Relaxed structures: Pb2CdSn2S5

In Pb2CdSn2S5, every Cd atom was replaced by Mg, Zn or Hg. Each began in the structure of Pb2CdSn2S5, and the atoms and the lattice relaxed within its symmetry.

Pb2CdSn2S5 (R-3m), relaxed in LDA (SIESTA):
{"group": "R-3m", "cell": {"a": 4.051, "c": 49.189}, "sites": [["Cd", "3a", 0, 0, 0], ["Pb", "6c", 0, 0, 0.2022], ["S", "3b", 0, 0, 0.5], ["S", "6c", 0, 0, 0.0954], ["S", "6c", 0, 0, 0.3051], ["Sn", "6c", 0, 0, 0.3955]]}

Pb2MgSn2S5 (R-3m), relaxed in HSE06 (VASP):
{"group": "R-3m", "cell": {"a": 4.067, "c": 50.247}, "sites": [["Mg", "3a", 0, 0, 0], ["Pb", "6c", 0, 0, 0.2022], ["S", "3b", 0, 0, 0.5], ["S", "6c", 0, 0, 0.0954], ["S", "6c", 0, 0, 0.3061], ["Sn", "6c", 0, 0, 0.3953]]}

Pb2MgSn2S5 (R-3m), relaxed in PBEsol (Quantum ESPRESSO):
{"group": "R-3m", "cell": {"a": 4.029, "c": 49.757}, "sites": [["Mg", "3a", 0, 0, 0], ["Pb", "6c", 0, 0, 0.2021], ["S", "3b", 0, 0, 0.5], ["S", "6c", 0, 0, 0.0953], ["S", "6c", 0, 0, 0.306], ["Sn", "6c", 0, 0, 0.3955]]}

Pb2MgSn2S5 (R-3m), relaxed in LDA (SIESTA):
{"group": "R-3m", "cell": {"a": 4.02, "c": 49.578}, "sites": [["Mg", "3a", 0, 0, 0], ["Pb", "6c", 0, 0, 0.2022], ["S", "3b", 0, 0, 0.5], ["S", "6c", 0, 0, 0.0952], ["S", "6c", 0, 0, 0.3063], ["Sn", "6c", 0, 0, 0.3953]]}
